Relaxed structures: Li

Hydrostatic pressure was applied to Li. The atoms and the lattice relaxed at each pressure.

Li (Im-3m), at 0.5 GPa, relaxed in PBEsol (our DFT code):
{"group": "Im-3m", "cell": {"a": 3.394}, "sites": [["Li", "2a", 0, 0, 0]]}

Li (Im-3m), at 0.5 GPa, relaxed in PBE (Quantum ESPRESSO):
{"group": "Im-3m", "cell": {"a": 3.398}, "sites": [["Li", "2a", 0, 0, 0]]}

Li (Im-3m), at 0.5 GPa, relaxed in r2SCAN (our DFT code):
{"group": "Im-3m", "cell": {"a": 3.435}, "sites": [["Li", "2a", 0, 0, 0]]}

Li (Im-3m), at 1 GPa, relaxed in r2SCAN (our DFT code):
{"group": "Im-3m", "cell": {"a": 3.398}, "sites": [["Li", "2a", 0, 0, 0]]}

Li (Im-3m), at 2 GPa, relaxed in PBE (Quantum ESPRESSO):
{"group": "Im-3m", "cell": {"a": 3.304}, "sites": [["Li", "2a", 0, 0, 0]]}

Li (Im-3m), at 2 GPa, relaxed in r2SCAN (our DFT code):
{"group": "Im-3m", "cell": {"a": 3.335}, "sites": [["Li", "2a", 0, 0, 0]]}
